Relaxed structures: Ga6P5As

In Ga6P5As, one P atom in 20 (site 3 of 3) was replaced by S or Se. All runs used one cell of 48 atoms, in which the atoms and the lattice relaxed.

S substituting for P (site 3 of 3) in Ga6P5As (P-4m2), 1 in 20, relaxed in r2SCAN (VASP):
{"group": "I-4m2", "cell": {"a": 7.79, "c": 32.702}, "sites": [["As", "8h", 0.2497, 0.2503, 0.75], ["Ga", "8i", 0, 0.2487, 0.5411], ["Ga", "8i", 0, 0.2496, 0.8764], ["Ga", "8i", 0, 0.2497, 0.7056], ["Ga", "8i", 0, 0.2502, 0.2058], ["Ga", "8i", 0, 0.2508, 0.3767], ["Ga", "8i", 0, 0.2593, 0.0422], ["P", "2b", 0, 0, 0.5], ["P", "4e", 0, 0, 0.1647], ["P", "4e", 0, 0, 0.3357], ["P", "4f", 0, 0.5, 0.1645], ["P", "4f", 0, 0.5, 0.5007], ["P", "4f", 0, 0.5, 0.6645], ["P", "16j", 0.2493, 0.2503, 0.9179], ["S", "2a", 0, 0, 0]]}

S substituting for P (site 3 of 3) in Ga6P5As (P-4m2), 1 in 20, relaxed in PBEsol (VASP):
{"group": "I-4m2", "cell": {"a": 7.773, "c": 32.624}, "sites": [["As", "8h", 0.2497, 0.2503, 0.75], ["Ga", "8i", 0, 0.2485, 0.5412], ["Ga", "8i", 0, 0.2495, 0.8765], ["Ga", "8i", 0, 0.2496, 0.7054], ["Ga", "8i", 0, 0.2502, 0.2057], ["Ga", "8i", 0, 0.2512, 0.3768], ["Ga", "8i", 0, 0.2589, 0.042], ["P", "2b", 0, 0, 0.5], ["P", "4e", 0, 0, 0.1646], ["P", "4e", 0, 0, 0.3359], ["P", "4f", 0, 0.5, 0.1645], ["P", "4f", 0, 0.5, 0.5009], ["P", "4f", 0, 0.5, 0.6643], ["P", "16j", 0.2491, 0.2502, 0.9179], ["S", "2a", 0, 0, 0]]}

Se substituting for P (site 3 of 3) in Ga6P5As (P-4m2), 1 in 20, relaxed in r2SCAN (VASP):
{"group": "I-4m2", "cell": {"a": 7.8, "c": 32.807}, "sites": [["As", "8h", 0.2499, 0.2501, 0.75], ["Ga", "8i", 0, 0.2482, 0.5412], ["Ga", "8i", 0, 0.2491, 0.3759], ["Ga", "8i", 0, 0.2498, 0.8762], ["Ga", "8i", 0, 0.2502, 0.2059], ["Ga", "8i", 0, 0.2502, 0.7059], ["Ga", "8i", 0, 0.2665, 0.044], ["P", "2b", 0, 0, 0.5], ["P", "4e", 0, 0, 0.1648], ["P", "4e", 0, 0, 0.3349], ["P", "4f", 0, 0.5, 0.1647], ["P", "4f", 0, 0.5, 0.5007], ["P", "4f", 0, 0.5, 0.6646], ["P", "16j", 0.2482, 0.2494, 0.5827], ["Se", "2a", 0, 0, 0]]}

Se substituting for P (site 3 of 3) in Ga6P5As (P-4m2), 1 in 20, relaxed in PBEsol (VASP):
{"group": "I-4m2", "cell": {"a": 7.785, "c": 32.742}, "sites": [["As", "8h", 0.2499, 0.2501, 0.75], ["Ga", "8i", 0, 0.2481, 0.5412], ["Ga", "8i", 0, 0.2493, 0.3759], ["Ga", "8i", 0, 0.2497, 0.8762], ["Ga", "8i", 0, 0.2502, 0.2058], ["Ga", "8i", 0, 0.2503, 0.7058], ["Ga", "8i", 0, 0.2666, 0.044], ["P", "2b", 0, 0, 0.5], ["P", "4e", 0, 0, 0.1648], ["P", "4e", 0, 0, 0.335], ["P", "4f", 0, 0.5, 0.1647], ["P", "4f", 0, 0.5, 0.5009], ["P", "4f", 0, 0.5, 0.6646], ["P", "16j", 0.2481, 0.2494, 0.5828], ["Se", "2a", 0, 0, 0]]}
